Relaxed structures: GaSe

Biaxial strain was applied to GaSe in the (0001) plane. Positive strain is tensile. The atoms and the rest of the lattice relaxed, so that the only stress is the imposed one.

GaSe (P63/mmc), -2.4% biaxial strain in the (0001) plane, relaxed in PBE+D3(BJ) (GPAW):
{"group": "P6_3/mmc", "cell": {"a": 3.687, "c": 16.157}, "sites": [["Ga", "4f", "1/3", "2/3", 0.1743], ["Se", "4f", "1/3", "2/3", 0.5982]]}

GaSe (P63/mmc), -1.2% biaxial strain in the (0001) plane, relaxed in PBE+D3(BJ) (GPAW):
{"group": "P6_3/mmc", "cell": {"a": 3.732, "c": 16.059}, "sites": [["Ga", "4f", "1/3", "2/3", 0.1737], ["Se", "4f", "1/3", "2/3", 0.5986]]}

GaSe (P63/mmc), +1.2% biaxial strain in the (0001) plane, relaxed in PBE+D3(BJ) (GPAW):
{"group": "P6_3/mmc", "cell": {"a": 3.823, "c": 15.85}, "sites": [["Ga", "4f", "1/3", "2/3", 0.1726], ["Se", "4f", "1/3", "2/3", 0.5992]]}

GaSe (P63/mmc), +2.4% biaxial strain in the (0001) plane, relaxed in PBE+D3(BJ) (GPAW):
{"group": "P6_3/mmc", "cell": {"a": 3.868, "c": 15.742}, "sites": [["Ga", "4f", "1/3", "2/3", 0.172], ["Se", "4f", "1/3", "2/3", 0.5996]]}

GaSe (P63/mmc), +2.4% biaxial strain in the (0001) plane, other dimensions held, relaxed in PBE+D3(BJ) (GPAW):
{"group": "P6_3/mmc", "cell": {"a": 3.868, "c": 15.957}, "sites": [["Ga", "4f", "1/3", "2/3", 0.1729], ["Se", "4f", "1/3", "2/3", 0.6012]]}
